Relaxed structures: RuIr2

Films of RuIr2 with (0001) faces were cut to different thicknesses. Each has the bulk's composition, and bare surfaces. Indices refer to the conventional cell of the ordered crystal (P-3m1). On the cubic axes of the simpler crystal in which Ru and Ir aren't told apart, (0001) is of the type {111}. The in-plane lattice was held at the bulk's, and all atoms relaxed.

RuIr2 (P-3m1), relaxed in PBE (VASP):
{"group": "P-3m1", "cell": {"a": 2.719, "c": 6.686}, "sites": [["Ir", "2d", "1/3", "2/3", 0.328], ["Ru", "1a", 0, 0, 0]]}

The (0001) surface of RuIr2 (P-3m1), 6.7 Å film, relaxed in PBE (VASP):
3
Lattice="2.7186 0 0 -1.3593 2.3543 0 0 0 17.3866" pbc="T T F"
Ir 0 1.57 6.554
Ru 0 0 8.693
Ir 1.359 0.785 10.833

The (0001) surface of RuIr2 (P-3m1), 13.4 Å film, relaxed in PBE (VASP):
6
Lattice="2.7186 0 0 -1.3593 2.3543 0 0 0 24.073" pbc="T T F"
Ir 0 1.57 6.55
Ru 0 0 8.695
Ir 1.359 0.785 10.883
Ir 0 1.57 13.19
Ru 0 0 15.378
Ir 1.359 0.785 17.523

The (0001) surface of RuIr2 (P-3m1), 20.1 Å film, relaxed in PBE (VASP):
9
Lattice="2.7186 0 0 -1.3593 2.3543 0 0 0 30.7594" pbc="T T F"
Ir 0 1.57 6.546
Ru 0 0 8.693
Ir 1.359 0.785 10.878
Ir 0 1.57 13.185
Ru 0 0 15.38
Ir 1.359 0.785 17.574
Ir 0 1.57 19.881
Ru 0 0 22.067
Ir 1.359 0.785 24.214
